Relaxed structures: W4S5Se3

One point defect at a time was put into W4S5Se3: Se vacancy (site 3 of 3); Se-on-W antisite (site 3 of 4). The perfect cell has 36 atoms. Its lattice was held, and the atoms relaxed.

A neutral Se vacancy (site 3 of 3) in W4S5Se3 (P3m1), 36-atom cell, relaxed in PBE+D3(BJ) (VASP):
{"group": "P31m", "cell": {"a": 5.541, "c": 24.761}, "sites": [["S", "1a", 0, 0, 0.1915], ["S", "2b", "1/3", "2/3", 0.1915], ["S", "3c", 0, 0.6664, 0.435], ["S", "3c", 0, 0.6666, 0.9392], ["S", "3c", 0, 0.6667, 0.3091], ["S", "3c", 0, 0.6672, 0.8132], ["Se", "1a", 0, 0, 0.0592], ["Se", "1a", 0, 0, 0.5534], ["Se", "2b", "1/3", "2/3", 0.0593], ["Se", "2b", "1/3", "2/3", 0.5576], ["Se", "2b", "1/3", "2/3", 0.694], ["W", "1a", 0, 0, 0.3721], ["W", "1a", 0, 0, 0.8763], ["W", "2b", "1/3", "2/3", 0.3721], ["W", "2b", "1/3", "2/3", 0.8762], ["W", "3c", 0, "2/3", 0.129], ["W", "3c", 0, 0.6828, 0.6252]]}

A neutral Se-on-W antisite (site 3 of 4) in W4S5Se3 (P3m1), 36-atom cell, relaxed in PBE+D3(BJ) (VASP):
36
Lattice="0 5.5409 0 -4.7985 -2.7704 0 0 0 24.7614" pbc="T T T"
Se -3.229 -0.008 1.485
Se -0.03 -0.008 1.485
Se -1.63 2.762 1.485
W -3.229 -1.855 3.21
W -1.63 0.915 3.21
W -0.03 3.686 3.21
S -3.229 -0.008 4.755
S -0.03 -0.008 4.755
S -1.63 2.762 4.755
S -3.227 -1.854 7.613
S -1.626 0.917 7.613
S -0.027 3.688 7.613
W -3.226 -0.007 9.17
W -0.027 -0.006 9.173
W -1.627 2.764 9.17
S -3.224 -1.852 10.731
S -1.628 0.917 10.727
S -0.028 3.686 10.727
Se -0.096 -0.047 13.553
Se -3.269 0.164 13.709
Se -1.5 2.642 13.709
Se -2.707 -1.554 15.458
W -1.479 0.813 15.468
W -0.043 3.867 15.468
Se -3.269 0.16 17.225
Se -1.504 2.643 17.225
Se -0.104 -0.051 17.392
S -3.228 -1.854 20.209
S -1.632 0.916 20.213
S -0.031 3.684 20.213
W -3.23 -0.009 21.772
W -0.031 -0.008 21.768
W -1.631 2.762 21.772
S -3.23 -1.856 23.328
S -1.63 0.915 23.328
S -0.031 3.686 23.328
